Relaxed structures: Na3AlCSe

Biaxial strain was applied to Na3AlCSe in the (001) plane. Positive strain is tensile. Indices refer to the conventional cell of the ordered crystal (Ima2). The atoms and the rest of the lattice relaxed, so that the only stress is the imposed one.

Na3AlCSe (Ima2), -2% biaxial strain in the (001) plane, relaxed in PBEsol (GPAW):
{"group": "Ima2", "cell": {"a": 5.617, "b": 12.426, "c": 6.707}, "sites": [["Al", "4a", 0, 0, 0.7173], ["C", "4b", 0.25, 0.583, 0.0845], ["Na", "4a", 0, 0, 0.2884], ["Na", "4b", 0.25, 0.1757, 0.5478], ["Na", "4b", 0.25, 0.7214, 0.3806], ["Se", "4b", 0.25, 0.112, 0.9813]]}

Na3AlCSe (Ima2), -1% biaxial strain in the (001) plane, relaxed in PBEsol (GPAW):
{"group": "Ima2", "cell": {"a": 5.675, "b": 12.553, "c": 6.645}, "sites": [["Al", "4a", 0, 0, 0.7193], ["C", "4b", 0.25, 0.5812, 0.0862], ["Na", "4a", 0, 0, 0.2874], ["Na", "4b", 0.25, 0.1744, 0.5439], ["Na", "4b", 0.25, 0.7207, 0.38], ["Se", "4b", 0.25, 0.1136, 0.9832]]}

Na3AlCSe (Ima2), +1% biaxial strain in the (001) plane, relaxed in PBEsol (GPAW):
{"group": "Ima2", "cell": {"a": 5.789, "b": 12.806, "c": 6.53}, "sites": [["Al", "4a", 0, 0, 0.7231], ["C", "4b", 0.25, 0.5773, 0.0896], ["Na", "4a", 0, 0, 0.2854], ["Na", "4b", 0.25, 0.1722, 0.5365], ["Na", "4b", 0.25, 0.7178, 0.3785], ["Se", "4b", 0.25, 0.1164, 0.9869]]}

Na3AlCSe (Ima2), +2% biaxial strain in the (001) plane, relaxed in PBEsol (GPAW):
{"group": "Ima2", "cell": {"a": 5.847, "b": 12.933, "c": 6.479}, "sites": [["Al", "4a", 0, 0, 0.7247], ["C", "4b", 0.25, 0.5753, 0.0912], ["Na", "4a", 0, 0, 0.2844], ["Na", "4b", 0.25, 0.1714, 0.533], ["Na", "4b", 0.25, 0.7154, 0.3781], ["Se", "4b", 0.25, 0.1177, 0.9886]]}

Na3AlCSe (Ima2), +2% biaxial strain in the (001) plane, other dimensions held, relaxed in PBEsol (GPAW):
{"group": "Ima2", "cell": {"a": 5.847, "b": 12.933, "c": 6.587}, "sites": [["Al", "4a", 0, 0, 0.2218], ["C", "4b", 0.25, 0.0754, 0.0904], ["Na", "4a", 0, 0, 0.7857], ["Na", "4b", 0.25, 0.2145, 0.3765], ["Na", "4b", 0.25, 0.6733, 0.5401], ["Se", "4b", 0.25, 0.6158, 0.9855]]}
